Relaxed structures: Au2S

In Au2S, every Au atom was replaced by Ag or In. Each began in the structure of Au2S, and the atoms and the lattice relaxed within its symmetry.

Au2S (Pn-3m), relaxed in PBEsol (VASP):
{"group": "Pn-3m", "origin": 2, "cell": {"a": 5.236}, "sites": [["Au", "4c", 0, 0, 0.5], ["S", "2a", 0.25, 0.25, 0.25]]}

Ag2S (Pn-3m), relaxed in PBEsol (VASP):
{"group": "Pn-3m", "origin": 2, "cell": {"a": 5.326}, "sites": [["Ag", "4c", 0, 0, 0.5], ["S", "2a", 0.25, 0.25, 0.25]]}
